Trigonal La4Zn2Mg from first principles

La4Zn2Mg was built from Ca4Zn2Al (R-3m) by replacing Ca by La, then replacing Al by Mg.

Method
The DFT code relaxed the cell in r2SCAN, with the DFT code's soft PAW datasets, plane waves to 500 eV, Gaussian smearing of 0.1 eV. A copy was also relaxed with the hybrid HSE06 and PBEsol.

Computing times, on virtual CPUs of a shared AMD EPYC server
Method | k-points | One run
r2SCAN | 9×9×9 | 2 min on 1 CPU
PBEsol | 9×9×9 | 69 s on 1 CPU
r2SCAN+SOC | 9×9×9 | 3.2 min on 4 CPUs
HSE06 | 7×7×7 | 3.1 min on 8 CPUs
One run is the wall time to compute the 7-atom cell from scratch, at fixed geometry with those k-points, plus any analysis of its bands, orbitals and charges, which differs between methods.

A machine-learned potential finds that this structure, once disturbed, distorts and gains at least 13 meV per atom. HSE06 tends to make a metal's bands too wide and its moments too large, so a GGA is often nearer to measurement. The density of states is a broadened average over interpolated bands, and can be 20% or more from the value at the Fermi level itself.

Structure
The crystal is trigonal (R-3m). Its primitive cell in JSON:
{"lattice_angstrom": [[-2.6528, 4.5948, 0.0], [2.6528, 4.5948, 0.0], [2.6528, -1.5316, -8.4986]], "species": ["Mg", "La", "La", "La", "La", "Zn", "Zn"], "fractional": [[0.0, 0.0, 0.0], [0.7301, 0.1349, 0.5952], [0.2699, 0.8651, 0.4048], [0.2248, 0.3876, 0.8372], [0.7752, 0.6124, 0.1628], [0.4793, 0.2604, 0.2189], [0.5207, 0.7396, 0.7811]]}

Properties
Property | Method and value
Formation energy (eV/atom) | r2SCAN gives −0.160, HSE06 gives −0.163, PBEsol gives −0.105
Volume per atom (Å³) | r2SCAN gives 29.60, HSE06 gives 30.24, PBEsol gives 28.04
Density of states at E_F (states/eV per atom) | r2SCAN gives 1.08, HSE06 gives 0.90, PBEsol gives 1.17
Highest phonon at Γ (cm⁻¹) | HSE06 gives 204, PBEsol gives 208

It has no band gap in r2SCAN, and the states at the Fermi level are mainly La d. It has none in HSE06 either.

Stability
At 0 K, r2SCAN finds a vibration that is very soft or unstable.